Relaxed structures: MoS2

One point defect at a time was put into strained MoS2: S vacancy; Mo vacancy; H interstitial. The perfect cell has 24 atoms. Its lattice was held, and the atoms relaxed.

MoS2 (P63/mmc), under +2.4% of biaxial strain in the (0001) plane, relaxed in PBE+D3(BJ) (GPAW):
{"group": "P6_3/mmc", "cell": {"a": 3.224, "c": 11.97}, "sites": [["Mo", "2c", "1/3", "2/3", 0.25], ["S", "4f", "1/3", "2/3", 0.6212]]}

A neutral S vacancy in MoS2 (P63/mmc), under +2.4% of biaxial strain in the (0001) plane, 24-atom cell, relaxed in PBE+D3(BJ) (GPAW):
{"group": "P3m1", "cell": {"a": 6.447, "c": 11.97}, "sites": [["Mo", "1a", 0, 0, 0.2506], ["Mo", "1b", "1/3", "2/3", 0.7502], ["Mo", "3d", 0.331, 0.1655, 0.749], ["Mo", "3d", 0.5, 0, 0.2508], ["S", "1a", 0, 0, 0.8745], ["S", "1b", "1/3", "2/3", 0.122], ["S", "1b", "1/3", "2/3", 0.3795], ["S", "3d", 0.003, 0.5015, 0.6214], ["S", "3d", 0.3329, 0.1665, 0.3796], ["S", "3d", 0.3333, 0.1666, 0.1218], ["S", "3d", 0.5032, 0.0063, 0.878]]}

A neutral Mo vacancy in MoS2 (P63/mmc), under +2.4% of biaxial strain in the (0001) plane, 24-atom cell, spin-polarized, relaxed in PBE+D3(BJ) (GPAW):
{"group": "P-6m2", "cell": {"a": 6.447, "c": 11.97}, "sites": [["Mo", "1d", "1/3", "2/3", 0.5], ["Mo", "3j", 0.5043, 0.0085, 0], ["Mo", "3k", 0.3334, 0.1667, 0.5], ["S", "2g", 0, 0, 0.3712], ["S", "2h", "1/3", "2/3", 0.1269], ["S", "6n", 0.3401, 0.17, 0.1276], ["S", "6n", 0.5, 0, 0.3712]]}

A neutral H interstitial in MoS2 (P63/mmc), under +2.4% of biaxial strain in the (0001) plane, 24-atom cell, relaxed in PBE+D3(BJ) (GPAW):
{"group": "P-6m2", "cell": {"a": 6.447, "c": 11.97}, "sites": [["H", "1f", "2/3", "1/3", 0.5], ["Mo", "1a", 0, 0, 0], ["Mo", "1d", "1/3", "2/3", 0.5], ["Mo", "3j", 0.0002, 0.5001, 0], ["Mo", "3k", 0.3237, 0.1619, 0.5], ["S", "2g", 0, 0, 0.3682], ["S", "2h", "1/3", "2/3", 0.129], ["S", "6n", 0.0038, 0.5019, 0.3701], ["S", "6n", 0.3333, 0.1667, 0.1289]]}
